AgMnW2O8 (C2/c)

The starting structure is that of LiCrW2O8 (C2/c), with Cr replaced by Mn, and Li replaced by Ag.

Method
VASP relaxed the atoms and the lattice in PBE+U, with PBE PAW potentials (O, Mn_pv, Ag, W_sv), a 520 eV cutoff, Gaussian smearing of 0.05 eV, U = 3.9 eV on Mn d, U = 6.2 eV on W d and 3×3×5 k-points along the computed cell's own vectors. r2SCAN was run once at that geometry, with no U, from the same starting spins. The spins are collinear and spin–orbit coupling is left out, so no moment has an orbital part. An atom's moment is the part within a sphere round it, so the atoms' moments needn't add up to the cell's. In a test, such moments on V to Ni lay typically 0.2 to 0.4 μB from measured ordered moments. In a test, a search of spin orders like the one below ended with antiparallel spins for three in four known antiferromagnets, and with parallel ones for seven in eight ferromagnets.

Computing times, on virtual CPUs of a shared server
Method | k-points | Work | Runs | Total CPU time
PBE+U (VASP) | 3×3×5 | 1 cell of 24 atoms, relaxed | 4 | 1.9 h
r2SCAN (VASP) | 3×3×5 | 1 cell of 24 atoms, fixed geometry | 1 | 51 min
A total includes any relaxation, mostly from another method's geometry, and further runs for band edges, spin states, other properties or references, whose cells and meshes can differ.

In a metal, r2SCAN tends to overstate moments. The PBE+U formation energy is against the pure elements, each relaxed by the same method but with no U on Mn or W. It includes the fitted corrections of Wang et al. (2021) that the Materials Project uses: −0.687 eV for each O, −1.668 eV for each Mn and −4.438 eV for each W. In a test on known compounds, such values lay typically 0.05 eV per atom from measured enthalpies, and over 0.18 in one case of ten. It doesn't show whether the crystal is stable against other compounds.

Structure
The crystal is monoclinic, C2/c (No. 15), with a = 9.816 Å, b = 11.964 Å, c = 5.119 Å, β = 92.6°. These and the sites are of the conventional cell, and the computed one has 24 atoms.

Element | Site | Position | Spin moment in PBE+U (μB) | Spin moment in r2SCAN (μB)
O | 8f | 0.1372, 0.4386, 0.0682 | −0.02 | 0.00
O | 8f | 0.1114, 0.6709, 0.0704 | −0.05 | −0.02
O | 8f | 0.1569, 0.0417, 0.5494 | −0.02 | −0.01
O | 8f | 0.1374, 0.1920, 0.1402 | 0.00 | 0.01
Mn | 4e | 0, 0.3340, 1/4 | 3.99 | 3.80
Ag | 4e | 0, 0.1563, 3/4 | −0.05 | −0.02
W | 8f | 0.2576, 0.0839, 0.2467 | 0.06 | 0.06

Results
Property | Method and value
Net spin moment of the 24-atom cell | PBE+U gives 8.01 μB, r2SCAN gives 7.99 μB
Formation energy | PBE+U gives −1.896 eV/atom
Volume | PBE+U gives 12.51 Å³ per atom

In PBE+U the state given has parallel spins, and no gap or one of under 0.1 eV. Its spins started with sizes of 5 μB on Mn and 0.6 μB on W. The crystal was first relaxed from a start with parallel spins, and one other pattern of signs was then tried at that geometry. The first state is the one given. The other had antiparallel spins that cancel, and lay 2 meV per atom of Mn above it. So small a difference leaves the true order open. The relaxation kept the symmetry of the atoms and their starting spins. Any distortions of under 0.02 Å were then averaged out.